Relaxed structures: TiGa3

Films of TiGa3 with (100) faces were cut to different thicknesses. Each has the bulk's composition, and bare surfaces. The in-plane lattice was held at the bulk's, and all atoms relaxed.

The (100) surface of TiGa3 (I4/mmm), 3.8 Å film, relaxed in PBEsol (GPAW):
8
Lattice="8.6998 0 0 0 3.757 0 0 0 14.8785" pbc="T T F"
Ga 0 1.879 6.388
Ga 2.329 0 6.537
Ga 6.371 0 6.537
Ti 4.35 1.879 6.722
Ti 0 0 8.157
Ga 2.021 1.879 8.342
Ga 6.679 1.879 8.342
Ga 4.35 0 8.491
